Relaxed structures: Ga4Te2SeS

In Ga4Te2SeS, every Ga atom was replaced by Al or In. Each began in the structure of Ga4Te2SeS, and the atoms and the lattice relaxed within its symmetry.

Ga4Te2SeS (P3m1), relaxed in PBE+D3(BJ) (GPAW):
{"group": "P3m1", "cell": {"a": 3.903, "c": 16.025}, "sites": [["Ga", "1a", 0, 0, 0.4243], ["Ga", "1a", 0, 0, 0.5769], ["Ga", "1b", "1/3", "2/3", 0.0855], ["Ga", "1b", "1/3", "2/3", 0.9325], ["S", "1a", 0, 0, 0.1452], ["Se", "1c", "2/3", "1/3", 0.6477], ["Te", "1a", 0, 0, 0.8481], ["Te", "1c", "2/3", "1/3", 0.3397]]}

Al4Te2SeS (P3m1), held on the lattice of Ga4Te2SeS, relaxed in PBE+D3(BJ) (GPAW):
{"group": "P3m1", "cell": {"a": 3.903, "c": 16.026}, "sites": [["Al", "1a", 0, 0, 0.4224], ["Al", "1a", 0, 0, 0.581], ["Al", "1b", "1/3", "2/3", 0.0891], ["Al", "1b", "1/3", "2/3", 0.9304], ["S", "1a", 0, 0, 0.1444], ["Se", "1c", "2/3", "1/3", 0.6489], ["Te", "1a", 0, 0, 0.846], ["Te", "1c", "2/3", "1/3", 0.3378]]}
